Relaxed structures: Hg6Si2O7

Biaxial strain was applied to Hg6Si2O7 in the (010) plane. Positive strain is tensile. The atoms and the rest of the lattice relaxed, so that the only stress is the imposed one.

Hg6Si2O7 (C2/m), -2% biaxial strain in the (010) plane, relaxed in PBEsol (VASP):
{"group": "C2/m", "cell": {"a": 11.604, "b": 7.906, "c": 5.906, "beta": 111.18}, "sites": [["Hg", "4i", 0.1157, 0, 0.0519], ["Hg", "8j", 0.1167, 0.2361, 0.5858], ["O", "2b", 0, 0.5, 0], ["O", "4i", 0.1911, 0.5, 0.8595], ["O", "8j", 0.1928, 0.3261, 0.2578], ["Si", "4i", 0.1484, 0.5, 0.0988]]}

Hg6Si2O7 (C2/m), -1% biaxial strain in the (010) plane, relaxed in PBEsol (VASP):
{"group": "C2/m", "cell": {"a": 11.723, "b": 7.748, "c": 5.967, "beta": 111.18}, "sites": [["Hg", "4i", 0.1152, 0, 0.0495], ["Hg", "8j", 0.1163, 0.2366, 0.5845], ["O", "2b", 0, 0.5, 0], ["O", "4i", 0.1922, 0.5, 0.8658], ["O", "8j", 0.193, 0.3235, 0.2597], ["Si", "4i", 0.1478, 0.5, 0.0999]]}

Hg6Si2O7 (C2/m), +1% biaxial strain in the (010) plane, relaxed in PBEsol (VASP):
{"group": "C2/m", "cell": {"a": 11.96, "b": 7.449, "c": 6.087, "beta": 111.18}, "sites": [["Hg", "4i", 0.1143, 0, 0.0467], ["Hg", "8j", 0.1156, 0.2385, 0.583], ["O", "2b", 0, 0.5, 0], ["O", "4i", 0.1936, 0.5, 0.8771], ["O", "8j", 0.1931, 0.3181, 0.263], ["Si", "4i", 0.1465, 0.5, 0.1018]]}

Hg6Si2O7 (C2/m), +2% biaxial strain in the (010) plane, relaxed in PBEsol (VASP):
{"group": "C2/m", "cell": {"a": 12.078, "b": 7.307, "c": 6.147, "beta": 111.18}, "sites": [["Hg", "4i", 0.114, 0, 0.0463], ["Hg", "8j", 0.1153, 0.2398, 0.5828], ["O", "2b", 0, 0.5, 0], ["O", "4i", 0.1939, 0.5, 0.8821], ["O", "8j", 0.193, 0.3154, 0.2643], ["Si", "4i", 0.1458, 0.5, 0.1026]]}

Hg6Si2O7 (C2/m), +2% biaxial strain in the (010) plane, other dimensions held, relaxed in PBEsol (VASP):
{"group": "C2/m", "cell": {"a": 12.078, "b": 7.594, "c": 6.147, "beta": 111.18}, "sites": [["Hg", "4i", 0.1143, 0, 0.045], ["Hg", "8j", 0.1159, 0.2403, 0.5819], ["O", "2b", 0, 0.5, 0], ["O", "4i", 0.1946, 0.5, 0.8812], ["O", "8j", 0.1935, 0.3211, 0.2634], ["Si", "4i", 0.1464, 0.5, 0.103]]}
